Relaxed structures: Ti3Ir

The amount of Cd in Ti3Ir was varied, by putting it in place of one Ir atom in cells of 32 and 16 atoms. In each cell the atoms and the lattice relaxed.

Cd substituting for Ir in Ti3Ir (Pm-3n), 12.5% Cd, relaxed in r2SCAN (VASP):
{"group": "Im-3", "cell": {"a": 10.05}, "sites": [["Cd", "2a", 0, 0, 0], ["Ir", "6b", 0, 0, 0.5], ["Ir", "8c", 0.25, 0.25, 0.25], ["Ti", "24g", 0, 0.1258, 0.2592], ["Ti", "24g", 0, 0.3738, 0.2506]]}

Cd substituting for Ir in Ti3Ir (Pm-3n), 12.5% Cd, relaxed in PBE (Quantum ESPRESSO):
{"group": "Im-3", "cell": {"a": 10.082}, "sites": [["Cd", "2a", 0, 0, 0], ["Ir", "6b", 0, 0, 0.5], ["Ir", "8c", 0.25, 0.25, 0.25], ["Ti", "24g", 0, 0.1258, 0.2593], ["Ti", "24g", 0, 0.374, 0.2504]]}

Cd substituting for Ir in Ti3Ir (Pm-3n), 25% Cd, relaxed in r2SCAN (VASP):
{"group": "Fm-3", "cell": {"a": 10.098}, "sites": [["Cd", "4a", 0, 0, 0], ["Ir", "4b", 0, 0, 0.5], ["Ir", "8c", 0.25, 0.25, 0.25], ["Ti", "48h", 0, 0.127, 0.257]]}

Cd substituting for Ir in Ti3Ir (Pm-3n), 25% Cd, relaxed in PBE (Quantum ESPRESSO):
{"group": "Fm-3", "cell": {"a": 10.131}, "sites": [["Cd", "4a", 0, 0, 0], ["Ir", "4b", 0, 0, 0.5], ["Ir", "8c", 0.25, 0.25, 0.25], ["Ti", "48h", 0, 0.1268, 0.2572]]}
